Relaxed structures: HgNO3I

Sheets with different numbers of (001) layers were taken from layered HgNO3I, stacked as in the bulk. Each sheet stands free in vacuum, and its atoms and in-plane lattice relaxed.

HgNO3I (Pnma), relaxed in HSE06+D3 (VASP):
{"group": "Pnma", "cell": {"a": 7.527, "b": 5.416, "c": 12.37}, "sites": [["Hg", "4c", 0.0828, 0.25, 0.7869], ["I", "4c", 0.1097, 0.75, 0.3969], ["N", "4c", 0.0596, 0.25, 0.1399], ["O", "4c", 0.0698, 0.75, 0.7961], ["O", "8d", 0.1234, 0.0495, 0.1084]]}

A sheet of HgNO3I (Pnma), 1 layer, relaxed in HSE06+D3 (VASP):
12
Lattice="5.3593 0 0 0 7.3048 0 0 0 16.9049" pbc="T T F"
I 1.34 2.905 6.556
O 2.932 6.374 6.731
O 5.106 6.374 6.731
N 4.019 6.846 7.123
O 4.019 0.513 7.923
Hg 1.34 0.637 8.01
Hg 1.34 4.289 8.895
O 4.019 4.166 8.982
N 4.019 3.194 9.782
O 2.932 2.721 10.174
O 5.106 2.721 10.174
I 1.34 6.557 10.349

A sheet of HgNO3I (Pnma), 1 layer, relaxed in rVV10 (our DFT code):
12
Lattice="5.2811 0 0 0 7.2985 0 0 0 16.9049" pbc="T T F"
I 1.32 2.925 6.43
O 2.854 6.306 6.816
O 5.068 6.306 6.816
N 3.961 6.795 7.192
O 3.961 0.524 7.978
Hg 1.32 0.772 8.144
Hg 1.32 4.421 8.761
O 3.961 4.173 8.927
N 3.961 3.146 9.713
O 2.854 2.656 10.089
O 5.068 2.656 10.089
I 1.32 6.574 10.475

A sheet of HgNO3I (Pnma), 1 layer, relaxed in r2SCAN+D3(BJ) (our DFT code):
12
Lattice="5.2192 0 0 0 7.2574 0 0 0 16.9049" pbc="T T F"
I 1.305 2.843 6.468
O 2.825 6.295 6.88
O 5.004 6.295 6.88
N 3.914 6.774 7.254
O 3.914 0.521 8.032
Hg 1.305 0.766 8.202
Hg 1.305 4.395 8.703
O 3.914 4.15 8.873
N 3.914 3.145 9.651
O 2.825 2.667 10.025
O 5.004 2.667 10.025
I 1.305 6.471 10.437

A sheet of HgNO3I (Pnma), 2 layers, relaxed in HSE06+D3 (VASP):
24
Lattice="5.3824 0 0 0 7.3702 0 0 0 22.9298" pbc="T T F"
I 1.346 2.89 6.403
O 2.95 6.405 6.539
O 5.123 6.405 6.539
N 4.037 6.884 6.923
O 4.037 0.497 7.71
Hg 1.346 0.589 7.807
Hg 1.346 4.274 8.737
O 4.037 4.154 8.835
N 4.037 3.199 9.65
O 2.951 2.73 10.051
O 5.123 2.73 10.051
I 1.346 6.57 10.126
I 4.037 0.8 12.803
O 0.259 4.64 12.879
O 2.432 4.64 12.879
N 1.346 4.171 13.28
O 1.346 3.216 14.095
Hg 4.037 3.097 14.193
Hg 4.037 6.781 15.122
O 1.346 6.873 15.22
N 1.346 0.486 16.006
O 0.259 0.965 16.391
O 2.432 0.965 16.391
I 4.037 4.48 16.527

A sheet of HgNO3I (Pnma), 2 layers, relaxed in rVV10 (our DFT code):
24
Lattice="5.3119 0 0 0 7.3829 0 0 0 22.9298" pbc="T T F"
I 1.328 2.865 6.34
O 2.877 6.353 6.749
O 5.091 6.353 6.749
N 3.984 6.848 7.12
O 3.984 0.502 7.894
Hg 1.328 0.727 8.077
Hg 1.328 4.413 8.619
O 3.984 4.165 8.824
N 3.984 3.176 9.649
O 2.876 2.698 10.047
O 5.092 2.698 10.047
I 1.328 6.543 10.339
I 3.984 0.84 12.591
O 0.22 4.685 12.883
O 2.436 4.685 12.883
N 1.328 4.207 13.281
O 1.328 3.217 14.106
Hg 3.984 2.97 14.311
Hg 3.984 6.656 14.853
O 1.328 6.881 15.036
N 1.328 0.535 15.81
O 0.221 1.03 16.181
O 2.435 1.03 16.181
I 3.984 4.518 16.59

A sheet of HgNO3I (Pnma), 2 layers, relaxed in r2SCAN+D3(BJ) (our DFT code):
24
Lattice="5.2437 0 0 0 7.2899 0 0 0 22.9298" pbc="T T F"
I 1.311 2.749 6.308
O 2.843 6.266 6.726
O 5.022 6.266 6.726
N 3.933 6.744 7.102
O 3.933 0.458 7.882
Hg 1.311 0.69 8.062
Hg 1.311 4.34 8.502
O 3.933 4.079 8.692
N 3.933 3.109 9.507
O 2.843 2.642 9.901
O 5.023 2.642 9.901
I 1.311 6.387 10.249
I 3.933 0.902 12.681
O 0.221 4.648 13.029
O 2.401 4.648 13.029
N 1.311 4.181 13.423
O 1.311 3.21 14.238
Hg 3.933 2.95 14.428
Hg 3.933 6.6 14.867
O 1.311 6.832 15.047
N 1.311 0.545 15.828
O 0.221 1.024 16.204
O 2.4 1.024 16.204
I 3.933 4.541 16.621
